Relaxed structures: TaPtSe4

Hydrostatic pressure was applied to TaPtSe4. The atoms and the lattice relaxed at each pressure.

TaPtSe4 (P2/m), unstable to distortion according to a learned potential, relaxed in r2SCAN+rVV10 (VASP):
{"group": "P2/m", "cell": {"a": 5.99, "b": 3.649, "c": 6.289, "beta": 90.17}, "sites": [["Pt", "1f", 0, 0.5, 0.5], ["Se", "2m", 0.2408, 0, 0.6638], ["Se", "2n", 0.2528, 0.5, 0.1732], ["Ta", "1a", 0, 0, 0]]}

TaPtSe4 (P2/m), unstable to distortion according to a learned potential, relaxed in vdW-DF (SIESTA):
{"group": "P2/m", "cell": {"a": 6.331, "b": 3.751, "c": 6.449, "beta": 90.27}, "sites": [["Pt", "1f", 0, 0.5, 0.5], ["Se", "2m", 0.2369, 0, 0.3327], ["Se", "2n", 0.2448, 0.5, 0.8316], ["Ta", "1a", 0, 0, 0]]}

TaPtSe4 (P2/m), at 1 GPa, relaxed in PBE+D3(BJ) (VASP):
{"group": "P2/m", "cell": {"a": 5.65, "b": 3.614, "c": 6.234, "beta": 90.54}, "sites": [["Pt", "1f", 0, 0.5, 0.5], ["Se", "2m", 0.2583, 0, 0.665], ["Se", "2n", 0.2737, 0.5, 0.1718], ["Ta", "1a", 0, 0, 0]]}

TaPtSe4 (P2/m), at 1 GPa, relaxed in r2SCAN+rVV10 (VASP):
{"group": "P2/m", "cell": {"a": 5.859, "b": 3.637, "c": 6.268, "beta": 90.29}, "sites": [["Pt", "1f", 0, 0.5, 0.5], ["Se", "2m", 0.2462, 0, 0.6642], ["Se", "2n", 0.259, 0.5, 0.1732], ["Ta", "1a", 0, 0, 0]]}

TaPtSe4 (P2/m), at 1 GPa, relaxed in vdW-DF (SIESTA):
{"group": "P2/m", "cell": {"a": 6.154, "b": 3.735, "c": 6.418, "beta": 90.08}, "sites": [["Pt", "1f", 0, 0.5, 0.5], ["Se", "2m", 0.2438, 0, 0.3323], ["Se", "2n", 0.2524, 0.5, 0.8312], ["Ta", "1a", 0, 0, 0]]}

TaPtSe4 (P2/m), at 2 GPa, relaxed in PBE+D3(BJ) (VASP):
{"group": "P2/m", "cell": {"a": 5.578, "b": 3.602, "c": 6.21, "beta": 90.6}, "sites": [["Pt", "1f", 0, 0.5, 0.5], ["Se", "2m", 0.2618, 0, 0.6651], ["Se", "2n", 0.2781, 0.5, 0.1713], ["Ta", "1a", 0, 0, 0]]}

TaPtSe4 (P2/m), at 2 GPa, relaxed in r2SCAN+rVV10 (VASP):
{"group": "P2/m", "cell": {"a": 5.766, "b": 3.626, "c": 6.247, "beta": 90.38}, "sites": [["Pt", "1f", 0, 0.5, 0.5], ["Se", "2m", 0.2504, 0, 0.6645], ["Se", "2n", 0.2637, 0.5, 0.1732], ["Ta", "1a", 0, 0, 0]]}

TaPtSe4 (P2/m), at 2 GPa, relaxed in vdW-DF (SIESTA):
{"group": "P2/m", "cell": {"a": 6.045, "b": 3.72, "c": 6.388, "beta": 90.05}, "sites": [["Pt", "1f", 0, 0.5, 0.5], ["Se", "2m", 0.2485, 0, 0.6678], ["Se", "2n", 0.2574, 0.5, 0.1689], ["Ta", "1a", 0, 0, 0]]}

TaPtSe4 (P2/m), at 3 GPa, relaxed in PBE+D3(BJ) (VASP):
{"group": "P2/m", "cell": {"a": 5.525, "b": 3.59, "c": 6.184, "beta": 90.67}, "sites": [["Pt", "1f", 0, 0.5, 0.5], ["Se", "2m", 0.2647, 0, 0.6652], ["Se", "2n", 0.2818, 0.5, 0.1708], ["Ta", "1a", 0, 0, 0]]}

TaPtSe4 (P2/m), at 3 GPa, relaxed in r2SCAN+rVV10 (VASP):
{"group": "P2/m", "cell": {"a": 5.693, "b": 3.615, "c": 6.227, "beta": 90.45}, "sites": [["Pt", "1f", 0, 0.5, 0.5], ["Se", "2m", 0.2537, 0, 0.6647], ["Se", "2n", 0.2677, 0.5, 0.173], ["Ta", "1a", 0, 0, 0]]}

TaPtSe4 (P2/m), at 3 GPa, relaxed in vdW-DF (SIESTA):
{"group": "P2/m", "cell": {"a": 5.956, "b": 3.705, "c": 6.362, "beta": 90.16}, "sites": [["Pt", "1f", 0, 0.5, 0.5], ["Se", "2m", 0.2523, 0, 0.668], ["Se", "2n", 0.2619, 0.5, 0.1689], ["Ta", "1a", 0, 0, 0]]}
